Relaxed structures: Na5H7Se4O18

In Na5H7Se4O18, one Se atom in 4 (site 1 of 2) was replaced by S, Nb or Te. All runs used one cell of 34 atoms, in which the atoms and the lattice relaxed.

Na5H7Se4O18 (P-1), relaxed in PBE (VASP):
{"group": "P-1", "cell": {"a": 6.094, "b": 7.422, "c": 10.066, "alpha": 102.78, "beta": 99.29, "gamma": 100.23}, "sites": [["H", "1f", 0.5, 0, 0.5], ["H", "2i", 0.041, 0.6727, 0.0881], ["H", "2i", 0.1473, 0.394, 0.0513], ["H", "2i", 0.2846, 0.5582, 0.6163], ["Na", "1a", 0, 0, 0], ["Na", "2i", 0.1339, 0.1729, 0.3968], ["Na", "2i", 0.3498, 0.2594, 0.8085], ["O", "2i", 0.0526, 0.8202, 0.3967], ["O", "2i", 0.0965, 0.2978, 0.9617], ["O", "2i", 0.2234, 0.9152, 0.77], ["O", "2i", 0.2271, 0.5164, 0.4504], ["O", "2i", 0.2516, 0.613, 0.2042], ["O", "2i", 0.3125, 0.5594, 0.7195], ["O", "2i", 0.3298, 0.1248, 0.2061], ["O", "2i", 0.4126, 0.7715, 0.9801], ["O", "2i", 0.487, 0.1599, 0.5561], ["Se", "2i", 0.2475, 0.6918, 0.3719], ["Se", "2i", 0.4146, 0.7969, 0.8226]]}

S substituting for Se (site 1 of 2) in Na5H7Se4O18 (P-1), 1 in 4, relaxed in PBE (VASP):
34
Lattice="6.0619 0.0297 0.0422 -1.3273 7.236 -0.0245 -1.6144 -2.5161 9.5218" pbc="T T T"
O 3.281 1.549 0.201
O 4.492 5.048 0.41
H 0.294 2.787 0.5
H -0.771 4.716 0.859
Se 2.977 1.015 1.722
Na 2.622 4.854 1.829
O 1.456 0.398 1.952
O 0.331 3.984 2.117
O 4.177 0.011 2.298
O 3.101 2.504 2.676
S -0.016 4.083 3.546
H 3.123 2.26 3.678
Na -0.054 0.301 3.811
O -1.243 4.856 3.798
O -0.01 2.759 4.192
O 1.183 4.889 4.204
H 0.868 5.812 4.667
O 3.197 2.14 5.225
O 1.812 -0.216 5.332
O 4.52 -0.23 5.758
H -0.009 2.537 5.815
Na 3.203 4.486 5.754
Se 3.122 0.655 5.986
O -0.013 2.246 6.786
O -1.154 4.67 7.385
O 1.594 4.365 7.544
O 2.769 0.851 7.608
Na 0.508 -0.15 7.688
Se 0.112 3.683 7.829
H 3.949 0.185 8.698
H 2.869 2.052 9.073
O -1.332 -0.194 9.161
O -0.083 3.026 9.317
Na 4.391 -2.43 9.533

Te substituting for Se (site 1 of 2) in Na5H7Se4O18 (P-1), 1 in 4, relaxed in PBE (VASP):
34
Lattice="6.1197 0.0015 -0.0054 -1.3741 7.3906 -0.0226 -1.6938 -2.5708 9.6658" pbc="T T T"
Na 6.076 0.016 0.102
O 3.19 1.719 0.237
O 4.502 5.093 0.293
H 0.315 2.761 0.391
H -0.798 4.735 0.725
Se 3.02 1.072 1.732
O 0.403 3.948 1.801
Na 2.648 5.029 1.752
O 1.536 0.409 2.059
O 4.288 0.07 2.152
O 3.202 2.516 2.769
Te -0.145 4.081 3.546
H 3.14 2.256 3.767
O -1.664 5.086 3.778
Na -0.12 0.194 3.904
O 1.275 5.106 4.299
O -0.079 2.493 4.45
H 0.904 6.014 4.759
O 3.119 2.192 5.333
O 1.8 -0.203 5.403
O 4.494 -0.168 5.845
Na 3.105 4.597 5.864
H -0.072 2.454 6.038
Se 3.083 0.694 6.077
O -0.066 2.27 7.046
O -1.099 4.802 7.278
O 2.712 0.844 7.699
O 1.594 4.403 7.703
Na 0.424 -0.174 7.774
Se 0.064 3.806 7.929
H 3.889 0.044 8.731
H 2.754 2.074 9.082
O -1.447 -0.327 9.222
O -0.259 3.342 9.47
